Relaxed structures: TaNb3Bi4

In TaNb3Bi4 at 1.5 GPa, every Bi atom was replaced by N or Sb. Each began in the structure of TaNb3Bi4, and the atoms and the lattice relaxed at 1.5 GPa within its symmetry.

TaNb3N4 (Pmm2), at 1.5 GPa, relaxed in PBE (VASP):
{"group": "Pmm2", "cell": {"a": 2.907, "b": 2.908, "c": 10.305}, "sites": [["N", "1a", 0, 0, 0.9179], ["N", "1b", 0, 0.5, 0.6676], ["N", "1c", 0.5, 0, 0.1699], ["N", "1d", 0.5, 0.5, 0.416], ["Nb", "1a", 0, 0, 0.4995], ["Nb", "1c", 0.5, 0, 0.7494], ["Nb", "1d", 0.5, 0.5, 0.9992], ["Ta", "1b", 0, 0.5, 0.2501]]}

TaNb3Sb4 (Pmm2), at 1.5 GPa, relaxed in PBE (VASP):
{"group": "Pmm2", "cell": {"a": 3.717, "b": 3.742, "c": 12.177}, "sites": [["Nb", "1a", 0, 0, 0.5025], ["Nb", "1b", 0, 0.5, 0.252], ["Nb", "1d", 0.5, 0.5, 0.0018], ["Sb", "1a", 0, 0, 0.0812], ["Sb", "1b", 0, 0.5, 0.8309], ["Sb", "1c", 0.5, 0, 0.3309], ["Sb", "1d", 0.5, 0.5, 0.5804], ["Ta", "1c", 0.5, 0, 0.7508]]}
